Relaxed structures: Ca2Mg3Ag

Films of Ca2Mg3Ag with (10-10) faces were cut to different thicknesses. Each has the bulk's composition, and bare surfaces. Indices refer to the conventional cell of the ordered crystal (P63/mmc). The in-plane lattice was held at the bulk's, and all atoms relaxed.

Ca2Mg3Ag (P63/mmc), relaxed in PBEsol:
{"group": "P6_3/mmc", "cell": {"a": 6.072, "c": 9.491}, "sites": [["Ag", "2a", 0, 0, 0], ["Ca", "4f", "1/3", "2/3", 0.0587], ["Mg", "6h", 0.1639, 0.3278, 0.75]]}

The (10-10) surface of Ca2Mg3Ag (P63/mmc), 5.3 Å film, relaxed in r2SCAN:
12
Lattice="6.1166 0 0 0 9.6245 0 0 0 16.5055" pbc="T T F"
Mg 3.058 2.406 6.428
Ca 0 0.506 6.516
Ca 0 4.307 6.516
Mg 1.536 7.218 7.525
Mg 4.58 7.218 7.525
Ag 3.058 0 8.253
Ag 3.058 4.812 8.253
Mg 1.536 2.406 8.98
Mg 4.58 2.406 8.98
Ca 0 5.318 9.989
Ca 0 9.119 9.989
Mg 3.058 7.218 10.077

The (10-10) surface of Ca2Mg3Ag (P63/mmc), 5.3 Å film, relaxed in PBEsol:
12
Lattice="6.0718 0 0 0 9.4906 0 0 0 16.5055" pbc="T T F"
Mg 3.036 2.373 6.423
Ca 0 0.508 6.545
Ca 0 4.238 6.545
Mg 1.528 7.118 7.508
Mg 4.544 7.118 7.508
Ag 3.036 0 8.253
Ag 3.036 4.745 8.253
Mg 1.528 2.373 8.997
Mg 4.544 2.373 8.997
Ca 0 5.253 9.961
Ca 0 8.983 9.961
Mg 3.036 7.118 10.082

The (10-10) surface of Ca2Mg3Ag (P63/mmc), 10.5 Å film, relaxed in r2SCAN:
24
Lattice="6.1166 0 0 0 9.6245 0 0 0 21.7637" pbc="T T F"
Ca 0 0.518 6.547
Mg 3.058 2.406 6.49
Ca 0 4.294 6.547
Mg 1.56 7.218 7.429
Mg 4.557 7.218 7.429
Ag 3.058 4.828 8.299
Ag 3.058 9.609 8.299
Mg 1.542 2.406 9.079
Mg 4.575 2.406 9.079
Ca 0 5.38 10.044
Mg 3.058 7.218 10.006
Ca 0 9.057 10.044
Ca 3.058 0.568 11.72
Ca 3.058 4.244 11.72
Mg 0 2.406 11.758
Mg 1.516 7.218 12.684
Mg 4.6 7.218 12.684
Ag 0 0.015 13.465
Ag 0 4.797 13.465
Mg 1.498 2.406 14.334
Mg 4.618 2.406 14.334
Ca 3.058 5.33 15.216
Ca 3.058 9.106 15.216
Mg 0 7.218 15.274

The (10-10) surface of Ca2Mg3Ag (P63/mmc), 10.5 Å film, relaxed in PBEsol:
24
Lattice="6.0718 0 0 0 9.4906 0 0 0 21.7637" pbc="T T F"
Mg 3.036 2.373 6.497
Ca 0 0.517 6.589
Ca 0 4.228 6.589
Mg 1.544 7.118 7.438
Mg 4.527 7.118 7.438
Ag 3.036 4.758 8.32
Ag 3.036 9.478 8.32
Mg 1.53 2.373 9.093
Mg 4.542 2.373 9.093
Ca 0 5.301 10.047
Mg 3.036 7.118 10.008
Ca 0 8.935 10.047
Ca 3.036 0.556 11.716
Ca 3.036 4.189 11.716
Mg 0 2.373 11.756
Mg 1.506 7.118 12.671
Mg 4.566 7.118 12.671
Ag 0 0.013 13.443
Ag 0 4.733 13.443
Mg 1.491 2.373 14.326
Mg 4.58 2.373 14.326
Ca 3.036 5.262 15.175
Ca 3.036 8.974 15.175
Mg 0 7.118 15.267

The (10-10) surface of Ca2Mg3Ag (P63/mmc), 15.8 Å film, relaxed in r2SCAN:
36
Lattice="6.1166 0 0 0 9.6245 0 0 0 27.022" pbc="T T F"
Mg 3.058 2.406 6.427
Ca 0 0.529 6.467
Ca 0 4.283 6.467
Mg 1.558 7.218 7.383
Mg 4.559 7.218 7.383
Ag 3.058 4.826 8.26
Ag 3.058 9.61 8.26
Mg 1.548 2.406 9.046
Mg 4.568 2.406 9.046
Ca 0 5.375 9.972
Mg 3.058 7.218 9.968
Ca 0 9.062 9.972
Ca 3.058 0.571 11.722
Ca 3.058 4.241 11.722
Mg 0 2.406 11.765
Mg 1.498 7.218 12.648
Mg 4.618 7.218 12.648
Ag 0 0 13.511
Ag 0 4.812 13.511
Mg 1.498 2.406 14.374
Mg 4.618 2.406 14.374
Ca 3.058 5.383 15.3
Mg 0 7.218 15.257
Ca 3.058 9.054 15.3
Ca 0 0.563 17.05
Mg 3.058 2.406 17.054
Ca 0 4.25 17.05
Mg 1.548 7.218 17.976
Mg 4.568 7.218 17.976
Ag 3.058 0.014 18.762
Ag 3.058 4.798 18.762
Mg 1.558 2.406 19.639
Mg 4.559 2.406 19.639
Ca 0 5.341 20.555
Mg 3.058 7.218 20.595
Ca 0 9.095 20.555

The (10-10) surface of Ca2Mg3Ag (P63/mmc), 15.8 Å film, relaxed in PBEsol:
36
Lattice="6.0718 0 0 0 9.4906 0 0 0 27.022" pbc="T T F"
Ca 0 0.525 6.537
Mg 3.036 2.373 6.459
Ca 0 4.22 6.537
Mg 1.543 7.118 7.421
Mg 4.528 7.118 7.421
Ag 3.036 4.755 8.304
Ag 3.036 9.481 8.304
Mg 1.535 2.373 9.078
Mg 4.537 2.373 9.078
Ca 0 5.297 10
Mg 3.036 7.118 9.995
Ca 0 8.939 10
Ca 3.036 0.559 11.733
Ca 3.036 4.187 11.733
Mg 0 2.373 11.774
Mg 1.49 7.118 12.656
Mg 4.582 7.118 12.656
Ag 0 0 13.511
Ag 0 4.745 13.511
Mg 1.49 2.373 14.366
Mg 4.582 2.373 14.366
Mg 0 7.118 15.248
Ca 3.036 5.304 15.289
Ca 3.036 8.932 15.289
Ca 0 0.552 17.022
Mg 3.036 2.373 17.027
Ca 0 4.194 17.022
Mg 1.535 7.118 17.944
Mg 4.537 7.118 17.944
Ag 3.036 0.01 18.718
Ag 3.036 4.735 18.718
Mg 1.543 2.373 19.601
Mg 4.528 2.373 19.601
Ca 0 5.271 20.485
Ca 0 8.965 20.485
Mg 3.036 7.118 20.563
